Relaxed structures: Ta2CuPdAl2

In Ta2CuPdAl2, every Cu atom was replaced by Ni, Ag or Au. Each began in the structure of Ta2CuPdAl2, and the atoms and the lattice relaxed within its symmetry.

Ta2CuPdAl2 (C2/m), relaxed in AM05 (VASP):
{"group": "C2/m", "cell": {"a": 8.551, "b": 5.087, "c": 4.959, "beta": 125.13}, "sites": [["Al", "4e", 0.25, 0.25, 0], ["Cu", "2a", 0, 0, 0], ["Pd", "2c", 0, 0, 0.5], ["Ta", "4i", 0.1202, 0.5, 0.3682]]}

Ta2CuPdAl2 (C2/m), relaxed in mBEEF (VASP):
{"group": "C2/m", "cell": {"a": 8.524, "b": 5.087, "c": 4.943, "beta": 125.24}, "sites": [["Al", "4e", 0.25, 0.25, 0], ["Cu", "2a", 0, 0, 0], ["Pd", "2c", 0, 0, 0.5], ["Ta", "4i", 0.119, 0.5, 0.3664]]}

Ta2CuPdAl2 (C2/m), relaxed in r2SCAN+rVV10 (our DFT code):
{"group": "C2/m", "cell": {"a": 8.576, "b": 5.093, "c": 4.976, "beta": 125.23}, "sites": [["Al", "4e", 0.25, 0.25, 0], ["Cu", "2a", 0, 0, 0], ["Pd", "2c", 0, 0, 0.5], ["Ta", "4i", 0.1207, 0.5, 0.3687]]}

Ta2CuPdAl2 (C2/m), relaxed in HSE03 (our DFT code):
{"group": "C2/m", "cell": {"a": 8.609, "b": 5.126, "c": 5.004, "beta": 125.43}, "sites": [["Al", "4e", 0.25, 0.25, 0], ["Cu", "2a", 0, 0, 0], ["Pd", "2c", 0, 0, 0.5], ["Ta", "4i", 0.1199, 0.5, 0.3678]]}

Ta2NiPdAl2 (C2/m), relaxed in PBEsol (our DFT code):
{"group": "C2/m", "cell": {"a": 8.475, "b": 5.049, "c": 4.954, "beta": 124.99}, "sites": [["Al", "4e", 0.25, 0.25, 0], ["Ni", "2a", 0, 0, 0], ["Pd", "2c", 0, 0, 0.5], ["Ta", "4i", 0.1207, 0.5, 0.3687]]}

Ta2NiPdAl2 (C2/m), relaxed in r2SCAN+rVV10 (our DFT code):
{"group": "C2/m", "cell": {"a": 8.497, "b": 5.054, "c": 4.959, "beta": 125.03}, "sites": [["Al", "4e", 0.25, 0.25, 0], ["Ni", "2a", 0, 0, 0], ["Pd", "2c", 0, 0, 0.5], ["Ta", "4i", 0.1213, 0.5, 0.3694]]}

Ta2NiPdAl2 (C2/m), relaxed in HSE06 (our DFT code):
{"group": "C2/m", "cell": {"a": 8.498, "b": 5.071, "c": 4.962, "beta": 124.91}, "sites": [["Al", "4e", 0.25, 0.25, 0], ["Ni", "2a", 0, 0, 0], ["Pd", "2c", 0, 0, 0.5], ["Ta", "4i", 0.1211, 0.5, 0.3695]]}

Ta2AgPdAl2 (C2/m), relaxed in PBEsol (our DFT code):
{"group": "C2/m", "cell": {"a": 8.686, "b": 5.158, "c": 5.13, "beta": 125.26}, "sites": [["Ag", "2d", 0, 0.5, 0.5], ["Al", "4e", 0.25, 0.25, 0], ["Pd", "2b", 0, 0.5, 0], ["Ta", "4i", 0.1187, 0, 0.37]]}

Ta2AgPdAl2 (C2/m), relaxed in r2SCAN+rVV10 (our DFT code):
{"group": "C2/m", "cell": {"a": 8.706, "b": 5.165, "c": 5.142, "beta": 125.29}, "sites": [["Ag", "2d", 0, 0.5, 0.5], ["Al", "4e", 0.25, 0.25, 0], ["Pd", "2b", 0, 0.5, 0], ["Ta", "4i", 0.1192, 0, 0.3705]]}

Ta2AgPdAl2 (C2/m), relaxed in HSE06 (our DFT code):
{"group": "C2/m", "cell": {"a": 8.705, "b": 5.19, "c": 5.164, "beta": 125.28}, "sites": [["Ag", "2d", 0, 0.5, 0.5], ["Al", "4e", 0.25, 0.25, 0], ["Pd", "2b", 0, 0.5, 0], ["Ta", "4i", 0.1186, 0, 0.3699]]}

Ta2PdAuAl2 (C2/m), relaxed in PBEsol (our DFT code):
{"group": "C2/m", "cell": {"a": 8.678, "b": 5.141, "c": 5.146, "beta": 125.12}, "sites": [["Al", "4e", 0.25, 0.25, 0], ["Au", "2d", 0, 0.5, 0.5], ["Pd", "2b", 0, 0.5, 0], ["Ta", "4i", 0.1194, 0, 0.3705]]}

Ta2PdAuAl2 (C2/m), relaxed in AM05 (VASP):
{"group": "C2/m", "cell": {"a": 8.673, "b": 5.135, "c": 5.134, "beta": 125.1}, "sites": [["Al", "4e", 0.25, 0.25, 0], ["Au", "2d", 0, 0.5, 0.5], ["Pd", "2b", 0, 0.5, 0], ["Ta", "4i", 0.1196, 0, 0.3706]]}

Ta2PdAuAl2 (C2/m), relaxed in mBEEF (VASP):
{"group": "C2/m", "cell": {"a": 8.626, "b": 5.136, "c": 5.109, "beta": 125.04}, "sites": [["Al", "4e", 0.25, 0.25, 0], ["Au", "2d", 0, 0.5, 0.5], ["Pd", "2b", 0, 0.5, 0], ["Ta", "4i", 0.1183, 0, 0.37]]}

Ta2PdAuAl2 (C2/m), relaxed in r2SCAN+rVV10 (our DFT code):
{"group": "C2/m", "cell": {"a": 8.699, "b": 5.147, "c": 5.154, "beta": 125.2}, "sites": [["Al", "4e", 0.25, 0.25, 0], ["Au", "2d", 0, 0.5, 0.5], ["Pd", "2b", 0, 0.5, 0], ["Ta", "4i", 0.1198, 0, 0.3708]]}

Ta2PdAuAl2 (C2/m), relaxed in HSE03 (our DFT code):
{"group": "C2/m", "cell": {"a": 8.698, "b": 5.176, "c": 5.159, "beta": 125.04}, "sites": [["Al", "4e", 0.25, 0.25, 0], ["Au", "2d", 0, 0.5, 0.5], ["Pd", "2b", 0, 0.5, 0], ["Ta", "4i", 0.1187, 0, 0.3697]]}

Ta2PdAuAl2 (C2/m), relaxed in HSE06 (our DFT code):
{"group": "C2/m", "cell": {"a": 8.694, "b": 5.174, "c": 5.151, "beta": 125.01}, "sites": [["Al", "4e", 0.25, 0.25, 0], ["Au", "2d", 0, 0.5, 0.5], ["Pd", "2b", 0, 0.5, 0], ["Ta", "4i", 0.1187, 0, 0.3697]]}

Ta2AgPdAl2 (C2/m), held on the lattice of Ta2CuPdAl2, relaxed in r2SCAN (our DFT code):
{"group": "C2/m", "cell": {"a": 8.599, "b": 5.108, "c": 4.987, "beta": 125.24}, "sites": [["Ag", "2a", 0, 0, 0], ["Al", "4e", 0.25, 0.25, 0], ["Pd", "2c", 0, 0, 0.5], ["Ta", "4i", 0.119, 0.5, 0.3693]]}

Ta2AgPdAl2 (C2/m), held on the lattice of Ta2CuPdAl2, relaxed in PBEsol (our DFT code):
{"group": "C2/m", "cell": {"a": 8.558, "b": 5.089, "c": 4.964, "beta": 125.18}, "sites": [["Ag", "2a", 0, 0, 0], ["Al", "4e", 0.25, 0.25, 0], ["Pd", "2c", 0, 0, 0.5], ["Ta", "4i", 0.1187, 0.5, 0.3691]]}

Ta2AgPdAl2 (C2/m), held on the lattice of Ta2CuPdAl2, relaxed in r2SCAN+rVV10 (our DFT code):
{"group": "C2/m", "cell": {"a": 8.576, "b": 5.092, "c": 4.976, "beta": 125.22}, "sites": [["Ag", "2a", 0, 0, 0], ["Al", "4e", 0.25, 0.25, 0], ["Pd", "2c", 0, 0, 0.5], ["Ta", "4i", 0.1192, 0.5, 0.3695]]}

Ta2AgPdAl2 (C2/m), held on the lattice of Ta2CuPdAl2, relaxed in HSE06 (our DFT code):
{"group": "C2/m", "cell": {"a": 8.604, "b": 5.122, "c": 5.003, "beta": 125.44}, "sites": [["Ag", "2a", 0, 0, 0], ["Al", "4e", 0.25, 0.25, 0], ["Pd", "2c", 0, 0, 0.5], ["Ta", "4i", 0.1184, 0.5, 0.3687]]}
